Relaxed structures: Mg3Cd5Te8

One point defect at a time was put into Mg3Cd5Te8: Mg vacancy (site 1 of 3); Mg vacancy (site 2 of 3); Mg vacancy (site 3 of 3). The perfect cell has 32 atoms. Its lattice was held, and the atoms relaxed.

A neutral Mg vacancy (site 1 of 3) in Mg3Cd5Te8 (Pm), 32-atom cell, spin-polarized, relaxed in r2SCAN:
31
Lattice="-7.9894 4.6181 0.0023 -7.9894 -4.6181 0.0023 5.3219 0 15.0409" pbc="T T T"
Mg -4.004 -2.308 0.006
Cd -15.971 0 0.01
Mg -4.004 2.308 0.006
Te -3.995 -2.311 2.815
Te -7.992 0 2.755
Te -3.995 2.311 2.815
Te 0.005 0 2.853
Cd -6.659 -2.291 3.802
Cd -10.644 0 3.804
Cd -2.671 0 3.796
Cd -6.659 2.291 3.802
Te -6.736 -2.167 6.625
Te -10.521 0 6.626
Te -2.658 0 6.642
Te -6.736 2.167 6.625
Mg -1.359 -2.277 7.609
Mg -5.274 0 7.615
Mg -1.359 2.277 7.609
Te 2.657 0 9.971
Te -1.342 -2.295 10.382
Te -5.306 0 10.384
Te -1.342 2.295 10.382
Cd -4.064 -2.429 11.223
Cd 0.128 0 11.231
Cd -4.064 2.429 11.223
Cd -7.99 0 11.286
Te -4.043 -2.336 14.078
Te -7.962 0 14.143
Te 0.053 0 14.09
Te -4.043 2.336 14.078
Cd -2.664 0 14.929

A neutral Mg vacancy (site 1 of 3) in Mg3Cd5Te8 (Pm), 32-atom cell, spin-polarized, relaxed in PBEsol (doubtful):
31
Lattice="-7.9214 4.5828 0.0046 -7.9214 -4.5828 0.0046 5.2722 0 14.9171" pbc="T T T"
Mg -3.972 -2.293 0.008
Cd -15.83 0 0.014
Mg -3.972 2.293 0.008
Te -3.968 -2.304 2.804
Te -7.924 0 2.844
Te 0.01 0 2.821
Te -3.968 2.304 2.804
Cd -2.653 0 3.775
Cd -6.595 -2.294 3.883
Cd -10.575 0 3.891
Cd -6.595 2.294 3.883
Te -2.65 0 6.576
Te -6.527 -2.436 6.651
Te -10.727 0 6.655
Te -6.527 2.436 6.651
Mg -9.225 -2.249 7.401
Mg -5.344 0 7.397
Mg -9.225 2.249 7.401
Te 2.636 0 9.894
Te -1.332 -2.274 10.223
Te -5.261 0 10.227
Te -1.332 2.274 10.223
Cd -4.023 -2.399 11.131
Cd -7.926 0 11.146
Cd 0.116 0 11.134
Cd -4.023 2.399 11.131
Te -3.987 -2.3 13.966
Te -7.91 0 13.978
Te 0.015 0 13.967
Te -3.987 2.3 13.966
Cd -2.644 0 14.918

A neutral Mg vacancy (site 2 of 3) in Mg3Cd5Te8 (Pm), 32-atom cell, relaxed in r2SCAN (doubtful: a missing or small moment may come from starting with too little spin, or none):
31
Lattice="-7.9894 4.6181 0.0023 -7.9894 -4.6181 0.0023 5.3219 0 15.0409" pbc="T T T"
Te -3.995 2.309 2.506
Te -3.977 -2.309 2.812
Te -8.003 0.018 2.824
Te -0.014 -0.018 2.822
Cd -10.728 -0.111 3.748
Cd -2.738 0.111 3.746
Cd -6.522 2.309 3.749
Cd -6.659 -2.309 3.751
Te -6.661 -2.309 6.613
Te -10.66 -0.01 6.607
Te -2.671 0.01 6.605
Te -6.653 2.309 6.608
Mg -5.331 -4.615 7.508
Mg -9.322 -2.309 7.514
Mg -5.331 -0.003 7.508
Mg -9.328 2.309 7.479
Te -1.337 -2.309 10.316
Te -5.333 -0.008 10.32
Te 2.656 0.008 10.318
Te -1.324 2.309 10.324
Cd -3.998 2.309 11.3
Cd -3.993 -2.309 11.374
Cd -7.996 0.005 11.376
Cd -0.006 -0.005 11.373
Te -4.013 2.309 14.134
Te -4.141 -2.309 14.173
Te -7.921 -0.07 14.173
Te 0.069 0.07 14.171
Cd -2.625 -4.568 15.01
Mg 1.296 -2.309 15.039
Cd -2.625 -0.051 15.01

A neutral Mg vacancy (site 2 of 3) in Mg3Cd5Te8 (Pm), 32-atom cell, relaxed in PBEsol:
31
Lattice="-7.9214 4.5828 0.0046 -7.9214 -4.5828 0.0046 5.2722 0 14.9171" pbc="T T T"
Te -3.958 2.291 2.426
Te -3.941 -2.291 2.778
Te -7.935 0.02 2.789
Te -0.013 -0.02 2.784
Cd -6.602 -2.291 3.707
Cd -10.641 -0.118 3.699
Cd -2.72 0.118 3.694
Cd -6.457 2.291 3.696
Te -6.604 -2.291 6.54
Te -10.567 -0.007 6.53
Te -2.646 0.007 6.526
Te -6.591 2.291 6.528
Mg -9.243 2.291 7.44
Mg -5.283 -4.58 7.455
Mg -9.245 -2.291 7.456
Mg -5.283 -0.003 7.455
Te -1.327 -2.291 10.277
Te -5.295 -0.011 10.262
Te 2.626 0.011 10.257
Te -1.317 2.291 10.257
Cd -3.968 2.291 11.222
Cd -3.967 -2.291 11.314
Cd -7.933 -0.002 11.319
Cd -0.012 0.002 11.315
Te -3.986 2.291 14.027
Te -4.143 -2.291 14.092
Te -7.837 -0.154 14.092
Te 0.084 0.154 14.087
Cd -2.601 -4.526 14.872
Mg 1.233 -2.291 14.882
Cd -2.601 -0.056 14.872

A neutral Mg vacancy (site 3 of 3) in Mg3Cd5Te8 (Pm), 32-atom cell, spin-polarized, relaxed in r2SCAN:
31
Lattice="-7.9894 4.6181 0.0023 -7.9894 -4.6181 0.0023 5.3219 0 15.0409" pbc="T T T"
Mg -4.005 -2.309 0.016
Cd -7.984 0.001 0.013
Cd -7.984 4.617 0.013
Te -3.995 2.309 2.653
Te -3.992 -2.309 2.828
Te -7.992 0.004 2.864
Te -0.002 -0.004 2.862
Cd -6.654 -2.309 3.797
Cd -10.683 -0.039 3.759
Cd -2.694 0.039 3.756
Cd -6.606 2.309 3.766
Te -10.795 -0.243 6.582
Te -2.806 0.243 6.58
Te -6.383 2.309 6.589
Te -6.659 -2.309 6.65
Mg -5.364 -4.557 7.662
Mg -9.254 -2.309 7.665
Mg -5.364 -0.061 7.662
Te -1.33 -2.309 9.946
Te -5.341 -0.024 10.415
Te 2.648 0.024 10.413
Te -1.305 2.309 10.42
Cd -3.823 -2.309 11.236
Cd -0.088 -0.149 11.244
Cd -8.077 0.149 11.246
Cd -3.998 2.309 11.282
Te -3.988 -2.309 14.082
Te -7.982 0.034 14.098
Te 0.007 -0.034 14.096
Te -4.031 2.309 14.14
Mg -6.671 -2.309 14.882

A neutral Mg vacancy (site 3 of 3) in Mg3Cd5Te8 (Pm), 32-atom cell, spin-polarized, relaxed in PBEsol (doubtful):
31
Lattice="-7.9214 4.5828 0.0046 -7.9214 -4.5828 0.0046 5.2722 0 14.9171" pbc="T T T"
Mg -3.969 -2.291 0.007
Cd -7.919 0.003 0.012
Cd -7.919 4.58 0.012
Te -3.946 -2.291 2.805
Te -7.93 0.012 2.826
Te -0.009 -0.012 2.822
Te -3.961 2.291 2.822
Cd -6.597 -2.291 3.778
Cd -10.571 0 3.887
Cd -2.65 0 3.882
Cd -6.596 2.291 3.889
Te -6.606 -2.291 6.58
Te -2.567 -0.138 6.647
Te -10.488 0.138 6.652
Te -6.766 2.291 6.654
Mg -5.261 0.044 7.401
Mg -1.379 2.291 7.398
Mg -5.261 4.538 7.401
Te -1.322 -2.291 9.886
Te -5.295 -0.018 10.229
Te 2.626 0.018 10.225
Te -1.3 2.291 10.226
Cd -3.834 -2.291 11.132
Cd -0.071 -0.112 11.133
Cd -7.992 0.112 11.138
Cd -3.962 2.291 11.141
Te -3.973 -2.291 13.961
Te -7.92 0.008 13.97
Te 0.001 -0.008 13.966
Te -3.986 2.291 13.972
Mg 1.303 2.291 14.907
